Relaxed structures: TiCoCuAl

In TiCoCuAl, every Ti atom was replaced by Hf, Ta or W. Each began in the structure of TiCoCuAl, and the atoms and the lattice relaxed within its symmetry.

TiCoCuAl (Pmm2), relaxed in PBEsol (our DFT code):
{"group": "Pmm2", "cell": {"a": 2.643, "b": 3.848, "c": 5.029}, "sites": [["Al", "1a", 0, 0, 0.4616], ["Co", "1d", 0.5, 0.5, 0.278], ["Cu", "1a", 0, 0, 0.9941], ["Ti", "1d", 0.5, 0.5, 0.7663]]}

TiCoCuAl (Pmm2), relaxed in SOGGA (VASP):
{"group": "Pmm2", "cell": {"a": 2.636, "b": 3.841, "c": 5.021}, "sites": [["Al", "1a", 0, 0, 0.4626], ["Co", "1d", 0.5, 0.5, 0.2758], ["Cu", "1a", 0, 0, 0.9952], ["Ti", "1d", 0.5, 0.5, 0.7664]]}

TiCoCuAl (Pmm2), relaxed in WC (GPAW):
{"group": "Pmm2", "cell": {"a": 2.652, "b": 3.854, "c": 5.04}, "sites": [["Al", "1a", 0, 0, 0.4618], ["Co", "1d", 0.5, 0.5, 0.2778], ["Cu", "1a", 0, 0, 0.994], ["Ti", "1d", 0.5, 0.5, 0.7664]]}

HfCoCuAl (Pmm2), relaxed in PBEsol (our DFT code):
{"group": "Pmm2", "cell": {"a": 2.804, "b": 3.753, "c": 5.373}, "sites": [["Al", "1a", 0, 0, 0.4466], ["Co", "1d", 0.5, 0.5, 0.2751], ["Cu", "1a", 0, 0, 0.011], ["Hf", "1d", 0.5, 0.5, 0.7673]]}

HfCoCuAl (Pmm2), relaxed in SOGGA (VASP):
{"group": "Pmm2", "cell": {"a": 2.796, "b": 3.749, "c": 5.351}, "sites": [["Al", "1a", 0, 0, 0.4478], ["Co", "1d", 0.5, 0.5, 0.2735], ["Cu", "1a", 0, 0, 0.0108], ["Hf", "1d", 0.5, 0.5, 0.7678]]}

HfCoCuAl (Pmm2), relaxed in WC (GPAW):
{"group": "Pmm2", "cell": {"a": 2.82, "b": 3.759, "c": 5.384}, "sites": [["Al", "1a", 0, 0, 0.4466], ["Co", "1d", 0.5, 0.5, 0.2755], ["Cu", "1a", 0, 0, 0.0105], ["Hf", "1d", 0.5, 0.5, 0.7674]]}

HfCoCuAl (Pmm2), relaxed in r2SCAN (our DFT code):
{"group": "Pmm2", "cell": {"a": 2.821, "b": 3.741, "c": 5.426}, "sites": [["Al", "1a", 0, 0, 0.445], ["Co", "1d", 0.5, 0.5, 0.2761], ["Cu", "1a", 0, 0, 0.0128], ["Hf", "1d", 0.5, 0.5, 0.7661]]}

TaCoCuAl (Pmm2), relaxed in PBEsol (our DFT code):
{"group": "Pmm2", "cell": {"a": 2.718, "b": 3.846, "c": 5.129}, "sites": [["Al", "1a", 0, 0, 0.4591], ["Co", "1d", 0.5, 0.5, 0.2747], ["Cu", "1a", 0, 0, 0.0005], ["Ta", "1d", 0.5, 0.5, 0.7658]]}

TaCoCuAl (Pmm2), relaxed in SOGGA (VASP):
{"group": "Pmm2", "cell": {"a": 2.712, "b": 3.833, "c": 5.129}, "sites": [["Al", "1a", 0, 0, 0.4601], ["Co", "1d", 0.5, 0.5, 0.2722], ["Cu", "1a", 0, 0, 0.002], ["Ta", "1d", 0.5, 0.5, 0.7657]]}

TaCoCuAl (Pmm2), relaxed in WC (GPAW):
{"group": "Pmm2", "cell": {"a": 2.725, "b": 3.844, "c": 5.161}, "sites": [["Al", "1a", 0, 0, 0.4591], ["Co", "1d", 0.5, 0.5, 0.2739], ["Cu", "1a", 0, 0, 0.0017], ["Ta", "1d", 0.5, 0.5, 0.7653]]}

WCoCuAl (P4mm), relaxed in SOGGA (VASP):
{"group": "P4mm", "cell": {"a": 2.791, "c": 6.409}, "sites": [["Al", "1a", 0, 0, 0.4608], ["Co", "1b", 0.5, 0.5, 0.2522], ["Cu", "1a", 0, 0, 0.0256], ["W", "1b", 0.5, 0.5, 0.7614]]}

WCoCuAl (started in P4mm), relaxed in WC (GPAW):
{"group": "Pmm2", "cell": {"a": 2.793, "b": 2.794, "c": 6.494}, "sites": [["Al", "1a", 0, 0, 0.5386], ["Co", "1d", 0.5, 0.5, 0.7462], ["Cu", "1a", 0, 0, 0.9753], ["W", "1d", 0.5, 0.5, 0.2399]]}

HfCoCuAl (Pmm2), held on the lattice of TiCoCuAl, relaxed in PBEsol (our DFT code):
{"group": "Pmm2", "cell": {"a": 2.643, "b": 3.848, "c": 5.029}, "sites": [["Al", "1a", 0, 0, 0.453], ["Co", "1d", 0.5, 0.5, 0.2756], ["Cu", "1a", 0, 0, 0.0024], ["Hf", "1d", 0.5, 0.5, 0.769]]}

HfCoCuAl (Pmm2), held on the lattice of TiCoCuAl, relaxed in SOGGA (VASP):
{"group": "Pmm2", "cell": {"a": 2.636, "b": 3.841, "c": 5.021}, "sites": [["Al", "1a", 0, 0, 0.4535], ["Co", "1d", 0.5, 0.5, 0.2748], ["Cu", "1a", 0, 0, 0.0024], ["Hf", "1d", 0.5, 0.5, 0.7693]]}

HfCoCuAl (Pmm2), held on the lattice of TiCoCuAl, relaxed in WC (GPAW):
{"group": "Pmm2", "cell": {"a": 2.652, "b": 3.854, "c": 5.04}, "sites": [["Al", "1a", 0, 0, 0.4529], ["Co", "1d", 0.5, 0.5, 0.2756], ["Cu", "1a", 0, 0, 0.0024], ["Hf", "1d", 0.5, 0.5, 0.7691]]}
